Crystal record: Ta3MoGa2C2 (P3m1)

The starting structure is a calculated one from the Open Quantum Materials Database.

How was it computed?
Structure relaxed by r2SCAN in a DFT program. Relaxed separately: the hybrid HSE06.

Computing times, on virtual CPUs of a shared Intel Xeon server
Method | k-points | One run
r2SCAN | 14×14×3 | 2.3 min on 1 CPU
r2SCAN+SOC | 14×14×3 | 2.4 min on 2 CPUs
HSE06 | 11×11×3 | 1.8 min on 6 CPUs
PBEsol+DMFT (w2dynamics) | 16×16×4 | not given
One run is the wall time to compute the 8-atom cell from scratch, at fixed geometry with those k-points, plus any analysis of its bands, orbitals and charges, which differs between methods. DMFT's k-points and times are for primitive cells, which can have fewer atoms, and one run covers its bands and all the iterations of its loop.

The formation energy's elemental references include diamond-cubic C. The resistivity is only the part that phonons cause in a perfect, ordered crystal, by the Boltzmann equation with harmonic phonons and no thermal expansion. In tests, half of 74 compounds measured 1.1 to 2 times r2SCAN's value, or 1.2 to 2.1 times PBEsol's, in part from their defects. A quarter measured more, carbides often several times as much, and a few about a third less than was computed. Spin-orbit coupling is left out, and can matter with Ta: in tests with Ta, W, Re, Ir and Pt, leaving it out put the resistivity 4 to 36% low. The mean over directions is the inverse of the mean conductivity, and is near a polycrystal's value. HSE06 tends to make a metal's bands too wide and its moments too large, so a GGA is often nearer to measurement.

Where are the atoms?
The crystal is trigonal (P3m1). Its primitive cell in extended XYZ format, in Å:
8
Lattice="3.1097 0 0 -1.5548 2.6931 0 0 0 13.3307" pbc="T T T"
C 1.555 0.898 5.526
C 1.555 0.898 12.102
Ga 0 0 8.913
Ga 0 1.795 2.15
Mo 0 1.795 10.979
Ta 0 0 13.325
Ta 0 0 4.296
Ta 0 1.795 6.753

What does the calculation predict?
Property | Method and value
Formation energy (eV/atom) | r2SCAN gives −0.489, HSE06 gives −0.523
Volume per atom (Å³) | r2SCAN gives 13.95, HSE06 gives 13.89
Resistivity from phonons at 300 K (mean over directions), in μΩ cm | r2SCAN gives 26.7

It has no band gap in r2SCAN, and the states at the Fermi level are mainly Ta d and Mo d. It has none in HSE06 either. Dynamical mean-field theory (PBEsol+DMFT in w2dynamics; U = 3.2 eV and J = 0.53 eV on Mo d) describes the paramagnet at 600 K. Such results depend on U and J. The paramagnet is a Fermi liquid. It has a mass enhancement of 1.0 and no large unscreened d moment.

What is known of its stability?
At 0 K, r2SCAN finds no imaginary vibration in a supercell of 400 atoms.